Cubic Ca2AuGa from first principles

The starting structure is a calculated one from the Alexandria database (agm002655454).

Method
Our DFT code relaxed the cell in r2SCAN, with our DFT code's soft PAW datasets, plane waves to 500 eV, Gaussian smearing of 0.1 eV. A copy was also relaxed with the hybrid HSE06 (our DFT code).

Computing times, on virtual CPUs of a shared AMD EPYC server
Method | k-points | One run
r2SCAN (our DFT code) | 8×8×8 | 22 s on 1 CPU
SCAN (VASP) | 8×8×8 | not given
HSE06 (our DFT code) | 7×7×7 | 21 s on 4 CPUs
One run is the wall time to compute the 4-atom cell from scratch, at fixed geometry with those k-points, plus any analysis of its bands, orbitals and charges, which differs between methods.

The plasma energy is the unscreened one, from the bands' slopes on the Fermi surface, which was sampled on a fine grid of its own, and not on the k-mesh. It is not the plasmon's energy, which is shifted by transitions between bands. Among metals that have been measured, Drude fits to optical data mostly come within 10% of such values for simple and noble metals. They are up to about 40% lower for transition metals and their compounds, and lower still for strongly correlated ones. Spin-orbit coupling can matter with Au: in tests on metals with 5d elements, it lowered the plasma energy by 5% typically and 17% at most. The resistivity is only the part that phonons cause in a perfect, ordered crystal, by the Boltzmann equation with harmonic phonons and no thermal expansion. ABINIT's is scaled to our DFT code's PBEsol plasma energy. In tests, half of 74 compounds measured 1.1 to 2 times r2SCAN's value, or 1.2 to 2.1 times PBEsol's, in part from their defects. A quarter measured more, carbides often several times as much, and a few about a third less than was computed. Spin-orbit coupling is left out, and can matter with Au: in tests with Ta, W, Re, Ir and Pt, leaving it out put the resistivity 4 to 36% low. HSE06 tends to make a metal's bands too wide and its moments too large, so a GGA is often nearer to measurement.

Structure
The crystal is cubic (Fm-3m). Its primitive cell in extended XYZ format, in Å:
4
Lattice="0 3.6272 3.6272 3.6272 0 3.6272 3.6272 3.6272 0" pbc="T T T"
Ca 1.814 1.814 1.814
Ca 5.441 5.441 5.441
Ga 3.627 3.627 3.627
Au 0 0 0

Properties
Property | r2SCAN | HSE06
Formation energy (eV/atom) | −0.622 | −0.536
Volume per atom (Å³) | 23.86 | 24.55
Resistivity from phonons at 300 K (mean over directions), in μΩ cm | 13.9 | n/a
Drude plasma energy (mean over directions), in eV | 6.50 | n/a

It has no band gap in r2SCAN, and the states at the Fermi level are mainly Ga p. It has none in HSE06 either.

Stability
At 0 K, r2SCAN finds no imaginary vibration in a supercell of 32 atoms.